Relaxed structures: Sn4GeS4Se6

A uniaxial stress strained Sn4GeS4Se6 along [0001]. Positive strain is tensile. The atoms and the rest of the lattice relaxed, so that the only stress is the imposed one.

Sn4GeS4Se6 (P3m1), relaxed in rev-vdW-DF2 (VASP):
{"group": "P3m1", "cell": {"a": 3.752, "c": 29.833}, "sites": [["Ge", "1a", 0, 0, 0.2018], ["S", "1b", "1/3", "2/3", 0.2467], ["S", "1b", "1/3", "2/3", 0.6532], ["S", "1b", "1/3", "2/3", 0.855], ["S", "1c", "2/3", "1/3", 0.9496], ["Se", "1b", "1/3", "2/3", 0.0535], ["Se", "1b", "1/3", "2/3", 0.4478], ["Se", "1c", "2/3", "1/3", 0.1526], ["Se", "1c", "2/3", "1/3", 0.3382], ["Se", "1c", "2/3", "1/3", 0.5492], ["Se", "1c", "2/3", "1/3", 0.7513], ["Sn", "1a", 0, 0, 0.3929], ["Sn", "1a", 0, 0, 0.6038], ["Sn", "1a", 0, 0, 0.8058], ["Sn", "1a", 0, 0, 0.9988]]}

Sn4GeS4Se6 (P3m1), +1.2% uniaxial strain along [0001], relaxed in HSE06+D3 (VASP):
{"group": "P3m1", "cell": {"a": 3.699, "c": 31.452}, "sites": [["Ge", "1a", 0, 0, 0.2005], ["S", "1b", "1/3", "2/3", 0.2418], ["S", "1b", "1/3", "2/3", 0.6496], ["S", "1b", "1/3", "2/3", 0.8511], ["S", "1c", "2/3", "1/3", 0.9527], ["Se", "1b", "1/3", "2/3", 0.0492], ["Se", "1b", "1/3", "2/3", 0.4458], ["Se", "1c", "2/3", "1/3", 0.1551], ["Se", "1c", "2/3", "1/3", 0.344], ["Se", "1c", "2/3", "1/3", 0.5531], ["Se", "1c", "2/3", "1/3", 0.7546], ["Sn", "1a", 0, 0, 0.3949], ["Sn", "1a", 0, 0, 0.6038], ["Sn", "1a", 0, 0, 0.8053], ["Sn", "1a", 0, 0, 0.9984]]}

Sn4GeS4Se6 (P3m1), +1.2% uniaxial strain along [0001], relaxed in rev-vdW-DF2 (VASP):
{"group": "P3m1", "cell": {"a": 3.747, "c": 30.187}, "sites": [["Ge", "1a", 0, 0, 0.2013], ["S", "1b", "1/3", "2/3", 0.2457], ["S", "1b", "1/3", "2/3", 0.6531], ["S", "1b", "1/3", "2/3", 0.8546], ["S", "1c", "2/3", "1/3", 0.9496], ["Se", "1b", "1/3", "2/3", 0.0525], ["Se", "1b", "1/3", "2/3", 0.4477], ["Se", "1c", "2/3", "1/3", 0.1525], ["Se", "1c", "2/3", "1/3", 0.3392], ["Se", "1c", "2/3", "1/3", 0.5502], ["Se", "1c", "2/3", "1/3", 0.7519], ["Sn", "1a", 0, 0, 0.3933], ["Sn", "1a", 0, 0, 0.6042], ["Sn", "1a", 0, 0, 0.8058], ["Sn", "1a", 0, 0, 0.9983]]}

Sn4GeS4Se6 (P3m1), +1.2% uniaxial strain along [0001], relaxed in r2SCAN+D3(BJ) (VASP):
{"group": "P3m1", "cell": {"a": 3.712, "c": 30.763}, "sites": [["Ge", "1a", 0, 0, 0.2005], ["S", "1b", "1/3", "2/3", 0.2433], ["S", "1b", "1/3", "2/3", 0.6514], ["S", "1b", "1/3", "2/3", 0.8528], ["S", "1c", "2/3", "1/3", 0.951], ["Se", "1b", "1/3", "2/3", 0.0504], ["Se", "1b", "1/3", "2/3", 0.447], ["Se", "1c", "2/3", "1/3", 0.1536], ["Se", "1c", "2/3", "1/3", 0.3422], ["Se", "1c", "2/3", "1/3", 0.552], ["Se", "1c", "2/3", "1/3", 0.7534], ["Sn", "1a", 0, 0, 0.3945], ["Sn", "1a", 0, 0, 0.6042], ["Sn", "1a", 0, 0, 0.8056], ["Sn", "1a", 0, 0, 0.9981]]}

Sn4GeS4Se6 (P3m1), +2.4% uniaxial strain along [0001], relaxed in HSE06+D3 (VASP):
{"group": "P3m1", "cell": {"a": 3.697, "c": 31.825}, "sites": [["Ge", "1a", 0, 0, 0.2007], ["S", "1b", "1/3", "2/3", 0.2415], ["S", "1b", "1/3", "2/3", 0.6485], ["S", "1b", "1/3", "2/3", 0.8506], ["S", "1c", "2/3", "1/3", 0.9537], ["Se", "1b", "1/3", "2/3", 0.0491], ["Se", "1b", "1/3", "2/3", 0.4452], ["Se", "1c", "2/3", "1/3", 0.1558], ["Se", "1c", "2/3", "1/3", 0.3445], ["Se", "1c", "2/3", "1/3", 0.553], ["Se", "1c", "2/3", "1/3", 0.7551], ["Sn", "1a", 0, 0, 0.3948], ["Sn", "1a", 0, 0, 0.6032], ["Sn", "1a", 0, 0, 0.8053], ["Sn", "1a", 0, 0, 0.9989]]}

Sn4GeS4Se6 (P3m1), +2.4% uniaxial strain along [0001], relaxed in rev-vdW-DF2 (VASP):
{"group": "P3m1", "cell": {"a": 3.743, "c": 30.545}, "sites": [["Ge", "1a", 0, 0, 0.2014], ["S", "1b", "1/3", "2/3", 0.2454], ["S", "1b", "1/3", "2/3", 0.6525], ["S", "1b", "1/3", "2/3", 0.8539], ["S", "1c", "2/3", "1/3", 0.9503], ["Se", "1b", "1/3", "2/3", 0.0521], ["Se", "1b", "1/3", "2/3", 0.4472], ["Se", "1c", "2/3", "1/3", 0.1531], ["Se", "1c", "2/3", "1/3", 0.3398], ["Se", "1c", "2/3", "1/3", 0.5506], ["Se", "1c", "2/3", "1/3", 0.7522], ["Sn", "1a", 0, 0, 0.3934], ["Sn", "1a", 0, 0, 0.604], ["Sn", "1a", 0, 0, 0.8056], ["Sn", "1a", 0, 0, 0.9985]]}

Sn4GeS4Se6 (P3m1), +2.4% uniaxial strain along [0001], relaxed in r2SCAN+D3(BJ) (VASP):
{"group": "P3m1", "cell": {"a": 3.71, "c": 31.128}, "sites": [["Ge", "1a", 0, 0, 0.201], ["S", "1b", "1/3", "2/3", 0.2433], ["S", "1b", "1/3", "2/3", 0.6505], ["S", "1b", "1/3", "2/3", 0.852], ["S", "1c", "2/3", "1/3", 0.9517], ["Se", "1b", "1/3", "2/3", 0.0501], ["Se", "1b", "1/3", "2/3", 0.4465], ["Se", "1c", "2/3", "1/3", 0.1545], ["Se", "1c", "2/3", "1/3", 0.3428], ["Se", "1c", "2/3", "1/3", 0.552], ["Se", "1c", "2/3", "1/3", 0.7536], ["Sn", "1a", 0, 0, 0.3946], ["Sn", "1a", 0, 0, 0.6037], ["Sn", "1a", 0, 0, 0.8053], ["Sn", "1a", 0, 0, 0.9984]]}

Sn4GeS4Se6 (P3m1), +3.6% uniaxial strain along [0001], relaxed in HSE06+D3 (VASP):
{"group": "P3m1", "cell": {"a": 3.696, "c": 32.198}, "sites": [["Ge", "1a", 0, 0, 0.2012], ["S", "1b", "1/3", "2/3", 0.2416], ["S", "1b", "1/3", "2/3", 0.6481], ["S", "1b", "1/3", "2/3", 0.8497], ["S", "1c", "2/3", "1/3", 0.9535], ["Se", "1b", "1/3", "2/3", 0.048], ["Se", "1b", "1/3", "2/3", 0.4451], ["Se", "1c", "2/3", "1/3", 0.1567], ["Se", "1c", "2/3", "1/3", 0.3455], ["Se", "1c", "2/3", "1/3", 0.5536], ["Se", "1c", "2/3", "1/3", 0.7553], ["Sn", "1a", 0, 0, 0.3952], ["Sn", "1a", 0, 0, 0.6032], ["Sn", "1a", 0, 0, 0.8049], ["Sn", "1a", 0, 0, 0.9983]]}

Sn4GeS4Se6 (P3m1), +3.6% uniaxial strain along [0001], relaxed in rev-vdW-DF2 (VASP):
{"group": "P3m1", "cell": {"a": 3.74, "c": 30.903}, "sites": [["Ge", "1a", 0, 0, 0.2011], ["S", "1b", "1/3", "2/3", 0.2447], ["S", "1b", "1/3", "2/3", 0.6522], ["S", "1b", "1/3", "2/3", 0.8535], ["S", "1c", "2/3", "1/3", 0.9505], ["Se", "1b", "1/3", "2/3", 0.0513], ["Se", "1b", "1/3", "2/3", 0.4469], ["Se", "1c", "2/3", "1/3", 0.1533], ["Se", "1c", "2/3", "1/3", 0.3405], ["Se", "1c", "2/3", "1/3", 0.5514], ["Se", "1c", "2/3", "1/3", 0.7528], ["Sn", "1a", 0, 0, 0.3936], ["Sn", "1a", 0, 0, 0.6043], ["Sn", "1a", 0, 0, 0.8056], ["Sn", "1a", 0, 0, 0.9983]]}

Sn4GeS4Se6 (P3m1), +3.6% uniaxial strain along [0001], relaxed in r2SCAN+D3(BJ) (VASP):
{"group": "P3m1", "cell": {"a": 3.708, "c": 31.493}, "sites": [["Ge", "1a", 0, 0, 0.201], ["S", "1b", "1/3", "2/3", 0.243], ["S", "1b", "1/3", "2/3", 0.65], ["S", "1b", "1/3", "2/3", 0.8515], ["S", "1c", "2/3", "1/3", 0.9521], ["Se", "1b", "1/3", "2/3", 0.0495], ["Se", "1b", "1/3", "2/3", 0.446], ["Se", "1c", "2/3", "1/3", 0.155], ["Se", "1c", "2/3", "1/3", 0.3434], ["Se", "1c", "2/3", "1/3", 0.5526], ["Se", "1c", "2/3", "1/3", 0.7541], ["Sn", "1a", 0, 0, 0.3946], ["Sn", "1a", 0, 0, 0.6037], ["Sn", "1a", 0, 0, 0.8052], ["Sn", "1a", 0, 0, 0.9983]]}

Sn4GeS4Se6 (P3m1), +3.6% uniaxial strain along [0001], other dimensions held, relaxed in HSE06+D3 (VASP):
{"group": "P3m1", "cell": {"a": 3.701, "c": 32.198}, "sites": [["Ge", "1a", 0, 0, 0.2013], ["S", "1b", "1/3", "2/3", 0.2417], ["S", "1b", "1/3", "2/3", 0.6482], ["S", "1b", "1/3", "2/3", 0.8494], ["S", "1c", "2/3", "1/3", 0.9537], ["Se", "1b", "1/3", "2/3", 0.048], ["Se", "1b", "1/3", "2/3", 0.445], ["Se", "1c", "2/3", "1/3", 0.1569], ["Se", "1c", "2/3", "1/3", 0.3455], ["Se", "1c", "2/3", "1/3", 0.5538], ["Se", "1c", "2/3", "1/3", 0.755], ["Sn", "1a", 0, 0, 0.3952], ["Sn", "1a", 0, 0, 0.6034], ["Sn", "1a", 0, 0, 0.8046], ["Sn", "1a", 0, 0, 0.9984]]}

Sn4GeS4Se6 (P3m1), +3.6% uniaxial strain along [0001], other dimensions held, relaxed in rev-vdW-DF2 (VASP):
{"group": "P3m1", "cell": {"a": 3.752, "c": 30.903}, "sites": [["Ge", "1a", 0, 0, 0.2016], ["S", "1b", "1/3", "2/3", 0.2451], ["S", "1b", "1/3", "2/3", 0.6517], ["S", "1b", "1/3", "2/3", 0.8533], ["S", "1c", "2/3", "1/3", 0.9511], ["Se", "1b", "1/3", "2/3", 0.0516], ["Se", "1b", "1/3", "2/3", 0.4463], ["Se", "1c", "2/3", "1/3", 0.1539], ["Se", "1c", "2/3", "1/3", 0.3402], ["Se", "1c", "2/3", "1/3", 0.5511], ["Se", "1c", "2/3", "1/3", 0.7529], ["Sn", "1a", 0, 0, 0.3931], ["Sn", "1a", 0, 0, 0.6039], ["Sn", "1a", 0, 0, 0.8056], ["Sn", "1a", 0, 0, 0.9987]]}

Sn4GeS4Se6 (P3m1), +3.6% uniaxial strain along [0001], other dimensions held, relaxed in r2SCAN+D3(BJ) (VASP):
{"group": "P3m1", "cell": {"a": 3.716, "c": 31.493}, "sites": [["Ge", "1a", 0, 0, 0.201], ["S", "1b", "1/3", "2/3", 0.2429], ["S", "1b", "1/3", "2/3", 0.6499], ["S", "1b", "1/3", "2/3", 0.8515], ["S", "1c", "2/3", "1/3", 0.9523], ["Se", "1b", "1/3", "2/3", 0.0495], ["Se", "1b", "1/3", "2/3", 0.4458], ["Se", "1c", "2/3", "1/3", 0.1551], ["Se", "1c", "2/3", "1/3", 0.3433], ["Se", "1c", "2/3", "1/3", 0.5527], ["Se", "1c", "2/3", "1/3", 0.7542], ["Sn", "1a", 0, 0, 0.3945], ["Sn", "1a", 0, 0, 0.6037], ["Sn", "1a", 0, 0, 0.8052], ["Sn", "1a", 0, 0, 0.9984]]}
